Computed properties of Ta2VGeSi5 (C2)

Ta2VGeSi5 was modelled from Ta2WGeSi5 (C2; itself made from TaSi2 by substitution) by replacing W by V.

We optimised the atoms and lattice with plane-wave r2SCAN in our DFT code, keeping the symmetry. For comparison we relaxed it with PBEsol (our DFT code).

Computing times, on virtual CPUs of a shared AMD EPYC server
Method | k-points | One run
r2SCAN (our DFT code) | 8×8×5 | 61 s on 1 CPU
PBEsol (our DFT code) | 8×8×5 | 66 s on 1 CPU
OFR2 (VASP) | 8×8×5 | not given
LAK (VASP) | 8×8×5 | not given
HSE06 (our DFT code) | 8×8×5 | 79 s on 6 CPUs
PBEsol+DMFT (w2dynamics) | 8×8×6 | not given
One run is the wall time to compute the 9-atom cell from scratch, at fixed geometry with those k-points, plus any analysis of its bands, orbitals and charges, which differs between methods. DMFT's k-points and times are for primitive cells, which can have fewer atoms, and one run covers its bands and all the iterations of its loop.

The resistivity is only the part that phonons cause in a perfect, ordered crystal, by the Boltzmann equation with harmonic phonons and no thermal expansion. In tests, half of 74 compounds measured 1.1 to 2 times r2SCAN's value, or 1.2 to 2.1 times PBEsol's, in part from their defects. A quarter measured more, carbides often several times as much, and a few about a third less than was computed. Spin-orbit coupling is left out, and can matter with Ta: in tests with Ta, W, Re, Ir and Pt, leaving it out put the resistivity 4 to 36% low. The mean over directions is the inverse of the mean conductivity, and is near a polycrystal's value.

The crystal is monoclinic (C2). Its primitive cell in POSCAR format:
Ta2VGeSi5
1.0
2.3554 -4.137 0.0026
2.3554 4.137 0.0026
0.0071 0 6.5187
Si Ge Ta V
5 1 2 1
Direct
0.1581 0.8419 0.5
0.3203 0.1669 0.8258
0.8331 0.6797 0.1742
0.679 0.8283 0.8307
0.1717 0.321 0.1693
0.8384 0.1616 0.5
0.4969 0.9979 0.1611
0.0021 0.5031 0.8389
0.5002 0.4998 0.5

Formation energy (eV/atom): r2SCAN gives −0.385, PBEsol gives −0.513
Volume per atom (Å³): r2SCAN gives 14.12, PBEsol gives 14.00
Resistivity from phonons at 300 K (mean over directions), in μΩ cm: r2SCAN gives 39.1, PBEsol gives 39.6
Bulk modulus (GPa): PBEsol gives 187

It has no band gap in r2SCAN, and the states at the Fermi level are mainly Ta d and V d. It has none in HSE06 either. Dynamical mean-field theory (PBEsol+DMFT in w2dynamics; U = 4.9 eV and J = 0.64 eV on V d) describes the paramagnet at 600 K. Such results depend on U and J. The paramagnet is a Fermi liquid. It has a mass enhancement of 1.1 and no large unscreened d moment.

At 0 K, r2SCAN finds no imaginary vibration in a supercell of 162 atoms.